Computed properties of TiTaNiGe5 (P4/mmm)

TiTaNiGe5 was modelled from TiTaNiAl5 (P4/mmm; itself made from TiTaAl6 by substitution) by replacing Al by Ge.

Our DFT code relaxed the cell in r2SCAN, with our DFT code's soft PAW datasets, plane waves to 500 eV, Gaussian smearing of 0.1 eV. A copy was also relaxed with the hybrid HSE06 (our DFT code) and PBEsol (our DFT code).

Computing times, on virtual CPUs of a shared AMD EPYC server
Method | k-points | One run
r2SCAN (our DFT code) | 10×10×4 | 61 s on 1 CPU
r2SCAN (GPAW) | 10×10×4 | not given
PBEsol (our DFT code) | 10×10×4 | 43 s on 1 CPU
TM (VASP) | 10×10×4 | not given
r2SCAN (our DFT code, second run) | 10×10×4 | 40 s on 1 CPU
HSE06 (our DFT code) | 8×8×3 | 52 s on 4 CPUs
HSE12 (our DFT code) | 8×8×3 | 54 s on 4 CPUs
PBEsol+DMFT (w2dynamics) | 10×10×4 | not given
One run is the wall time to compute the 8-atom cell from scratch, at fixed geometry with those k-points, plus any analysis of its bands, orbitals and charges, which differs between methods. DMFT's k-points and times are for primitive cells, which can have fewer atoms, and one run covers its bands and all the iterations of its loop.

A machine-learned potential finds that this structure, once disturbed, distorts and gains at least 163 meV per atom. r2SCAN: This metal's shear constants change too much with the k-mesh or smearing to give. The properties listed below are for a state with no moment on Ni. HSE06 tends to make a metal's bands too wide and its moments too large, so a GGA is often nearer to measurement. The density of states is a broadened average over interpolated bands, and can be 20% or more from the value at the Fermi level itself.

The crystal is tetragonal (P4/mmm). Its primitive cell in JSON:
{"lattice_angstrom": [[3.824, 0.0, 0.0], [0.0, 3.824, 0.0], [0.0, 0.0, 8.5098]], "species": ["Ge", "Ge", "Ge", "Ge", "Ge", "Ti", "Ni", "Ta"], "fractional": [[0.5, 0.5, 0.0], [0.0, 0.5, 0.2735], [0.5, 0.0, 0.7265], [0.5, 0.0, 0.2735], [0.0, 0.5, 0.7265], [0.5, 0.5, 0.5], [0.0, 0.0, 0.5], [0.0, 0.0, 0.0]]}

At 0 K, r2SCAN finds it unstable against strain. In r2SCAN it is unstable against its elements.

Property | r2SCAN | HSE06 | PBEsol
Formation energy (eV/atom) | 0.091 | 0.032 | −0.065
Volume per atom (Å³) | 15.55 | 15.45 | 15.31
Density of states at E_F (states/eV per atom) | 0.54 | 0.41 | 0.57
Highest phonon at Γ (cm⁻¹) | n/a | 293 | 275

It has no band gap in r2SCAN. It has none in HSE06 or HSE12 either. Dynamical mean-field theory (PBEsol+DMFT in w2dynamics; U = 8.5 eV and J = 0.93 eV on Ni d; U = 3.7 eV and J = 0.57 eV on Ti d) describes the paramagnet at 600 K. Such results depend on U and J. The paramagnet is a Fermi liquid. It has a mass enhancement of 1.1 and no large unscreened d moment.